Tetragonal In2Ga2BN5 from first principles

This crystal was modelled from In2Ga2BAs5 (I-4m2; itself made from GaAs by substitution) by replacing As by N.

How was it computed?
The geometry is from r2SCAN (our DFT code, 500 eV cutoff) under symmetry constraints. Values from the hybrid HSE06 (our DFT code) and PBEsol (our DFT code) follow a separate relaxation.

Computing times, on virtual CPUs of a shared AMD EPYC server
Method | k-points | One run
r2SCAN (our DFT code) | 8×8×8 | 59 s on 1 CPU
PBEsol (our DFT code) | 8×8×8 | 37 s on 1 CPU
LAK (VASP) | 8×8×8 | not given
TASK (VASP) | 8×8×8 | not given
HSE06 (our DFT code) | 8×8×8 | 49 s on 8 CPUs
One run is the wall time to compute the 10-atom cell from scratch, at fixed geometry with those k-points, plus any analysis of its bands, orbitals and charges, which differs between methods.

A machine-learned potential finds that this structure, once disturbed, distorts and gains at least 154 meV per atom.

Where are the atoms?
{"space_group": "I-4m2 (No. 119)", "abc_angstrom": [3.141, 3.141, 23.552], "angles": [90, 90, 90], "sites": [["B", "2a", 0, 0, 0], ["Ga", "4e", 0, 0, 0.2015], ["N", "2d", 0.5, 0, 0.25], ["N", "4f", 0, 0.5, 0.1537], ["N", "4f", 0.5, 0, 0.0326], ["In", "4e", 0, 0, 0.4066]]}

What does the calculation predict?
Property | r2SCAN | HSE06 | PBEsol
Band gap (eV) | 1.06 | 1.92 | 0.72
Formation energy (eV/atom) | −0.213 | −0.087 | −0.174
Volume per atom (Å³) | 11.61 | 11.54 | 11.54
Harmonic-mean electron mass (m_e) | 0.140 | 0.182 | 0.116
Harmonic-mean hole mass (m_e) | 0.30 | 0.38 | 0.25
Highest TO phonon at Γ (cm⁻¹) | 875 | n/a | 851

In r2SCAN the gap is direct; the valence edge is mainly N p. The tight-binding model GFN1-xTB disagrees on the volume per atom, giving 12.60 Å³. Local-orbital WC in the program SIESTA disagrees on the formation energy, giving −0.340 eV/atom.

What is known of its stability?
At 0 K, r2SCAN finds it unstable, with imaginary vibration at the zone centre (down to 339i cm⁻¹).